Relaxed structures: Cr2InS4

In Cr2InS4, one Cr atom in 8 was replaced by Co, Mo or Sn. All runs used one cell of 28 atoms, in which the atoms and the lattice relaxed.

Cr2InS4 (I41/amd), spin-polarized, relaxed in PBEsol:
{"group": "I4_1/amd", "origin": 2, "cell": {"a": 7.221, "c": 10.211}, "sites": [["Cr", "8c", 0, 0, 0], ["In", "4b", 0, 0.25, 0.375], ["S", "16h", 0, 0.0335, 0.7668]]}

Co substituting for Cr in Cr2InS4 (I41/amd), 1 in 8, spin-polarized, relaxed in PBEsol:
{"group": "P2/m", "cell": {"a": 7.145, "b": 7.202, "c": 10.17, "beta": 90.55}, "sites": [["Co", "1a", 0, 0, 0], ["Cr", "1d", 0.5, 0, 0], ["Cr", "1f", 0, 0.5, 0.5], ["Cr", "1h", 0.5, 0.5, 0.5], ["Cr", "4o", 0.2481, 0.2495, 0.2487], ["In", "2m", 0.2417, 0, 0.6248], ["In", "2n", 0.2564, 0.5, 0.8835], ["S", "2m", 0.0316, 0, 0.2269], ["S", "2m", 0.4681, 0, 0.2341], ["S", "2n", 0.0283, 0.5, 0.2649], ["S", "2n", 0.4661, 0.5, 0.2654], ["S", "4o", 0.2426, 0.21, 0.0162], ["S", "4o", 0.2493, 0.2825, 0.4822]]}

Co substituting for Cr in Cr2InS4 (I41/amd), 1 in 8, spin-polarized, relaxed in r2SCAN:
{"group": "P2/m", "cell": {"a": 7.298, "b": 7.341, "c": 10.26, "beta": 90.6}, "sites": [["Co", "1a", 0, 0, 0], ["Cr", "1d", 0.5, 0, 0], ["Cr", "1f", 0, 0.5, 0.5], ["Cr", "1h", 0.5, 0.5, 0.5], ["Cr", "4o", 0.2475, 0.2498, 0.2476], ["In", "2m", 0.2433, 0, 0.6254], ["In", "2n", 0.2586, 0.5, 0.8826], ["S", "2m", 0.0299, 0, 0.2353], ["S", "2m", 0.4707, 0, 0.2371], ["S", "2n", 0.0233, 0.5, 0.2611], ["S", "2n", 0.4693, 0.5, 0.2638], ["S", "4o", 0.2499, 0.2186, 0.0126], ["S", "4o", 0.2507, 0.2795, 0.4854]]}

Mo substituting for Cr in Cr2InS4 (I41/amd), 1 in 8, spin-polarized, relaxed in PBEsol:
{"group": "P2/m", "cell": {"a": 7.194, "b": 7.235, "c": 10.198, "beta": 90.5}, "sites": [["Cr", "1d", 0.5, 0, 0], ["Cr", "1f", 0, 0.5, 0.5], ["Cr", "1h", 0.5, 0.5, 0.5], ["Cr", "4o", 0.2494, 0.2505, 0.2501], ["In", "2m", 0.2501, 0, 0.6233], ["In", "2n", 0.2547, 0.5, 0.8749], ["Mo", "1a", 0, 0, 0], ["S", "2m", 0.0346, 0, 0.2383], ["S", "2m", 0.4656, 0, 0.2337], ["S", "2n", 0.0312, 0.5, 0.2664], ["S", "2n", 0.466, 0.5, 0.2681], ["S", "4o", 0.2507, 0.2844, 0.4836], ["S", "4o", 0.2548, 0.2207, 0.0175]]}

Mo substituting for Cr in Cr2InS4 (I41/amd), 1 in 8, spin-polarized, relaxed in r2SCAN:
{"group": "P2/m", "cell": {"a": 7.381, "b": 7.355, "c": 10.404, "beta": 90.24}, "sites": [["Cr", "1b", 0, 0.5, 0], ["Cr", "1e", 0.5, 0.5, 0], ["Cr", "1g", 0.5, 0, 0.5], ["Cr", "4o", 0.2517, 0.2504, 0.2485], ["In", "2m", 0.2531, 0, 0.8745], ["In", "2n", 0.2462, 0.5, 0.6286], ["Mo", "1c", 0, 0, 0.5], ["S", "2m", 0.0299, 0, 0.2609], ["S", "2m", 0.4707, 0, 0.2646], ["S", "2n", 0.032, 0.5, 0.2345], ["S", "2n", 0.473, 0.5, 0.2338], ["S", "4o", 0.2508, 0.2792, 0.013], ["S", "4o", 0.2532, 0.2245, 0.485]]}

Sn substituting for Cr in Cr2InS4 (I41/amd), 1 in 8, spin-polarized, relaxed in PBEsol:
{"group": "P2/m", "cell": {"a": 7.396, "b": 7.21, "c": 10.332, "beta": 92.09}, "sites": [["Cr", "1b", 0, 0.5, 0], ["Cr", "1e", 0.5, 0.5, 0], ["Cr", "1g", 0.5, 0, 0.5], ["Cr", "4o", 0.2607, 0.252, 0.2439], ["In", "2m", 0.2539, 0, 0.875], ["In", "2n", 0.2374, 0.5, 0.631], ["S", "2m", 0.0517, 0, 0.2426], ["S", "2m", 0.4748, 0, 0.2663], ["S", "2n", 0.0473, 0.5, 0.2296], ["S", "2n", 0.4735, 0.5, 0.2278], ["S", "4o", 0.2533, 0.2867, 0.0128], ["S", "4o", 0.2757, 0.2316, 0.4724], ["Sn", "1c", 0, 0, 0.5]]}

Sn substituting for Cr in Cr2InS4 (I41/amd), 1 in 8, spin-polarized, relaxed in r2SCAN:
{"group": "P2/m", "cell": {"a": 7.468, "b": 7.392, "c": 10.422, "beta": 90.83}, "sites": [["Cr", "1b", 0, 0.5, 0], ["Cr", "1e", 0.5, 0.5, 0], ["Cr", "1g", 0.5, 0, 0.5], ["Cr", "4o", 0.2567, 0.2524, 0.2446], ["In", "2m", 0.2525, 0, 0.8781], ["In", "2n", 0.2483, 0.5, 0.6295], ["S", "2m", 0.0434, 0, 0.2395], ["S", "2m", 0.4757, 0, 0.2622], ["S", "2n", 0.0326, 0.5, 0.2356], ["S", "2n", 0.4747, 0.5, 0.2305], ["S", "4o", 0.2533, 0.2836, 0.0109], ["S", "4o", 0.2733, 0.2367, 0.4785], ["Sn", "1c", 0, 0, 0.5]]}
